Computed properties of CaRhNiGa2 (I-4m2)

This crystal was built from CaRuNiGa2 (I-4m2) by replacing Ru by Rh.

We optimised the atoms and lattice with plane-wave r2SCAN, keeping the symmetry. For comparison we relaxed it with the hybrid HSE06.

Computing times, on virtual CPUs of a shared AMD EPYC server
Method | k-points | One run
r2SCAN | 9×9×9 | 52 s on 1 CPU
r2SCAN+rVV10 | 9×9×9 | 32 s on 1 CPU
HSE06 | 7×7×7 | 42 s on 4 CPUs
HSEsol | 7×7×7 | 39 s on 4 CPUs
One run is the wall time to compute the 5-atom cell from scratch, at fixed geometry with those k-points, plus any analysis of its bands, orbitals and charges, which differs between methods.

The properties listed below are for a state with no moment on Ni. The plasma energy is the unscreened one, from the bands' slopes on the Fermi surface, which was sampled on a fine grid of its own, and not on the k-mesh. It is not the plasmon's energy, which is shifted by transitions between bands. Among metals that have been measured, Drude fits to optical data mostly come within 10% of such values for simple and noble metals. They are up to about 40% lower for transition metals and their compounds, and lower still for strongly correlated ones. The mean over directions is a root mean square. The resistivity is only the part that phonons cause in a perfect, ordered crystal, by the Boltzmann equation with harmonic phonons and no thermal expansion. In tests, half of 74 compounds measured 1.1 to 2 times r2SCAN's value, or 1.2 to 2.1 times PBEsol's, in part from their defects. A quarter measured more, carbides often several times as much, and a few about a third less than was computed. The mean over directions is the inverse of the mean conductivity, and is near a polycrystal's value. HSE06 tends to make a metal's bands too wide and its moments too large, so a GGA is often nearer to measurement.

Formation energy (eV/atom): r2SCAN gives −0.606, HSE06 gives −0.636
Volume per atom (Å³): r2SCAN gives 17.30, HSE06 gives 17.52
Resistivity from phonons at 300 K (mean over directions), in μΩ cm: r2SCAN gives 17.2
Drude plasma energy (mean over directions), in eV: r2SCAN gives 4.60

It has no band gap in r2SCAN. It has none in HSE06 or HSEsol either.

At 0 K, r2SCAN finds no imaginary vibration in a supercell of 320 atoms.

The crystal is tetragonal (I-4m2). Its primitive cell in extended XYZ format, in Å:
5
Lattice="0 -4.0787 0 -4.0787 0 0 2.0394 -2.0394 -5.2011" pbc="T T T"
Ca 0 0 0
Ni 0 -2.039 -2.601
Ga -2.039 -2.039 -1.319
Ga 0 -4.079 -3.882
Rh -2.039 -4.079 -2.601